Relaxed structures: BaNi4O8

In BaNi4O8, every Ni atom was replaced by Pd or Pt. Each began in the structure of BaNi4O8, and the atoms and the lattice relaxed within its symmetry.

BaNi4O8 (R-3m), spin-polarized, relaxed in r2SCAN:
{"group": "R-3m", "cell": {"a": 5.669, "c": 19.029}, "sites": [["Ba", "3a", 0, 0, 0], ["Ni", "3b", 0, 0, 0.5], ["Ni", "9d", 0, 0.5, 0.5], ["O", "6c", 0, 0, 0.2172], ["O", "18h", 0.0175, 0.5088, 0.7821]]}

BaPd4O8 (R-3m), unstable to distortion according to a learned potential, relaxed in PBEsol:
{"group": "R-3m", "cell": {"a": 6.213, "c": 18.307}, "sites": [["Ba", "3a", 0, 0, 0], ["O", "6c", 0, 0, 0.2202], ["O", "18h", 0.009, 0.5045, 0.7789], ["Pd", "3b", 0, 0, 0.5], ["Pd", "9d", 0, 0.5, 0.5]]}

BaPt4O8 (R-3m), unstable to distortion according to a learned potential, relaxed in PBEsol:
{"group": "R-3m", "cell": {"a": 6.431, "c": 17.576}, "sites": [["Ba", "3a", 0, 0, 0], ["O", "6c", 0, 0, 0.2175], ["O", "18h", 0.0022, 0.5011, 0.7807], ["Pt", "3b", 0, 0, 0.5], ["Pt", "9d", 0, 0.5, 0.5]]}

BaPd4O8 (R-3m), held on the lattice of BaNi4O8, relaxed in r2SCAN:
{"group": "R-3m", "cell": {"a": 5.669, "c": 19.025}, "sites": [["Ba", "3a", 0, 0, 0], ["O", "6c", 0, 0, 0.2251], ["O", "18h", 0.0181, 0.509, 0.23], ["Pd", "3b", 0, 0, 0.5], ["Pd", "9d", 0, 0.5, 0.5]]}

BaPd4O8 (R-3m), held on the lattice of BaNi4O8, relaxed in PBEsol:
{"group": "R-3m", "cell": {"a": 5.659, "c": 18.545}, "sites": [["Ba", "3a", 0, 0, 0], ["O", "6c", 0, 0, 0.2268], ["O", "18h", 0.0185, 0.5093, 0.2313], ["Pd", "3b", 0, 0, 0.5], ["Pd", "9d", 0, 0.5, 0.5]]}
